Computed properties of Th2Pb2IBr11 (P1)

This crystal was derived from ThPbI6 (P-31c) by replacing 91.7% of the I by Br in an ordered pattern.

How was it computed?
The geometry is from r2SCAN (our DFT code, 500 eV cutoff). Single-point runs followed with the hybrid revM06 (VASP). Values from PBEsol (our DFT code) follow a separate relaxation.

Computing times, on virtual CPUs of a shared Intel Xeon server
Method | k-points | One run
r2SCAN (our DFT code) | 4×4×2 | 2.5 min on 4 CPUs
PBEsol (our DFT code) | 4×4×2 | 3.1 min on 2 CPUs
revM06 (VASP) | 2×2×1 | not given
One run is the wall time to compute the 16-atom cell from scratch, at fixed geometry with those k-points, plus any analysis of its bands, orbitals and charges, which differs between methods.

Spin-orbit coupling is left out of the properties listed below, though the crystal holds I, Pb and Th. The formation energy's elemental references include the Br2 molecule and the I2 molecule. revM06 is a global hybrid meta-GGA of the Minnesota family, with many parameters that were fitted to molecules. revM06 typically makes a semiconductor's gap 1.3 eV too wide.

Where are the atoms?
The crystal is triclinic (P1). Its primitive cell in POSCAR format:
Th2Pb2IBr11
1.0
7.2714 0.0063 0.058
-3.6302 6.233 -0.0023
0.1051 0.056 13.4983
Br I Pb Th
11 1 2 2
Direct
0.3421 0.3484 0.1255
0.6482 0.9975 0.1266
0.0013 0.6532 0.1238
0.9975 0.3392 0.3669
0.3403 0.9883 0.371
0.6581 0.6556 0.873
0.3515 0.0043 0.874
0.9963 0.3477 0.8709
0.3538 0.3508 0.6368
0.0017 0.6562 0.6294
0.6562 0.0081 0.6291
0.6555 0.6365 0.3753
0.9997 0.0039 0.9976
0.0058 0.0085 0.5035
0.3222 0.6644 0.2449
0.6698 0.3373 0.7515

What is known of its stability?
At 0 K, r2SCAN finds a vibration that is very soft or unstable.

What does the calculation predict?
Band gap (eV): r2SCAN gives 3.47, PBEsol gives 2.95, revM06 gives 5.54
Formation energy (eV/atom): r2SCAN gives −1.723, PBEsol gives −1.510
Volume per atom (Å³): r2SCAN gives 38.25, PBEsol gives 36.75
Mean electronic permittivity: r2SCAN gives 4.03, PBEsol gives 4.53

In r2SCAN the gap is indirect; the conduction edge is mainly Th d and Pb p.